Relaxed structures: CuBC4N4

In CuBC4N4, one B atom in 4 was replaced by P, Hg or Pb. All runs used one cell of 40 atoms, in which the atoms and the lattice relaxed.

P substituting for B in CuBC4N4 (P-43m), 1 in 4, relaxed in PBEsol:
{"group": "Fmm2", "cell": {"a": 15.217, "b": 15.995, "c": 10.307}, "sites": [["B", "4a", 0, 0, 0.9935], ["B", "8b", 0.25, 0.25, 0.0085], ["C", "8c", 0, 0.0791, 0.0845], ["C", "8c", 0, 0.1212, 0.5497], ["C", "8d", 0.0848, 0, 0.9052], ["C", "8d", 0.0894, 0, 0.4314], ["C", "16e", 0.1655, 0.248, 0.4192], ["C", "16e", 0.2474, 0.1667, 0.0923], ["Cu", "8c", 0, 0.2376, 0.2508], ["Cu", "8d", 0.2454, 0, 0.2425], ["N", "8c", 0, 0.1351, 0.1558], ["N", "8c", 0, 0.1777, 0.6219], ["N", "8d", 0.1473, 0, 0.8409], ["N", "8d", 0.1492, 0, 0.3609], ["N", "16e", 0.1034, 0.2459, 0.3539], ["N", "16e", 0.2449, 0.1025, 0.1448], ["P", "4a", 0, 0, 0.5428]]}

P substituting for B in CuBC4N4 (P-43m), 1 in 4, relaxed in r2SCAN:
{"group": "Fmm2", "cell": {"a": 15.262, "b": 16.089, "c": 10.294}, "sites": [["B", "4a", 0, 0, 0.9958], ["B", "8b", 0.25, 0.25, 0.0085], ["C", "8c", 0, 0.0789, 0.0869], ["C", "8c", 0, 0.1209, 0.5479], ["C", "8d", 0.0846, 0, 0.9071], ["C", "8d", 0.0895, 0, 0.4316], ["C", "16e", 0.1657, 0.2491, 0.4188], ["C", "16e", 0.2481, 0.167, 0.0925], ["Cu", "8c", 0, 0.2387, 0.25], ["Cu", "8d", 0.2458, 0, 0.242], ["N", "8c", 0, 0.1343, 0.1577], ["N", "8c", 0, 0.1779, 0.6173], ["N", "8d", 0.1463, 0, 0.8427], ["N", "8d", 0.1489, 0, 0.3619], ["N", "16e", 0.1044, 0.2481, 0.3533], ["N", "16e", 0.2457, 0.1034, 0.1442], ["P", "4a", 0, 0, 0.5425]]}

Hg substituting for B in CuBC4N4 (P-43m), 1 in 4, spin-polarized, relaxed in PBEsol:
{"group": "I-43m", "cell": {"a": 11.053}, "sites": [["B", "6b", 0, 0, 0.5], ["C", "8c", 0.1119, 0.1119, 0.8881], ["C", "24g", 0.0803, 0.0803, 0.4126], ["Cu", "8c", 0.2279, 0.2279, 0.2279], ["Hg", "2a", 0, 0, 0], ["N", "8c", 0.1726, 0.1726, 0.8274], ["N", "24g", 0.1344, 0.1344, 0.3408]]}

Hg substituting for B in CuBC4N4 (P-43m), 1 in 4, spin-polarized, relaxed in r2SCAN:
{"group": "I-43m", "cell": {"a": 11.1}, "sites": [["B", "6b", 0, 0, 0.5], ["C", "8c", 0.1126, 0.1126, 0.8874], ["C", "24g", 0.0801, 0.0801, 0.4128], ["Cu", "8c", 0.2274, 0.2274, 0.2274], ["Hg", "2a", 0, 0, 0], ["N", "8c", 0.1727, 0.1727, 0.8273], ["N", "24g", 0.1333, 0.1333, 0.3413]]}

Pb substituting for B in CuBC4N4 (P-43m), 1 in 4, spin-polarized, relaxed in PBEsol:
40
Lattice="-5.7259 -5.3722 -5.7305 5.7316 -5.3728 5.7254 -5.4482 -5.3671 5.4478" pbc="T T T"
C -3.857 -3.629 -3.776
C -3.759 -7.234 -1.949
N -4.353 -6.585 -1.196
N -1.287 -9.508 -1.074
Cu -0.166 -10.476 0.161
Cu -5.275 -5.613 0.163
N -5.001 -9.565 0.434
N -0.927 -6.252 0.921
C -4.443 -8.707 0.999
N -6.634 -6.583 1.088
N -1.228 -11.684 1.224
N 1.07 -9.508 1.281
N -4.16 -4.514 1.281
C -1.572 -6.976 1.564
C -7.387 -7.231 1.684
C -1.831 -12.473 1.826
C -3.598 -3.674 1.848
B -8.312 -8.15 2.58
Pb -2.732 -8.633 2.724
B -2.728 -2.687 2.722
C -7.319 -8.998 3.488
C -3.615 -12.476 3.609
C -1.854 -3.675 3.592
C 1.944 -7.235 3.754
C -3.883 -6.966 3.876
C 3.771 -3.629 3.852
N -4.218 -11.689 4.212
N -6.514 -9.508 4.154
N -1.288 -4.516 4.153
N 1.19 -6.586 4.347
C -1.007 -8.709 4.434
N -4.526 -6.24 4.519
N -0.441 -9.566 4.993
Cu -5.279 -10.478 5.273
Cu -0.169 -5.614 5.269
N -4.16 -9.508 6.508
N -1.094 -6.584 6.627
C -3.494 -8.999 7.313
C -1.689 -7.232 7.381
B -2.586 -8.15 8.306
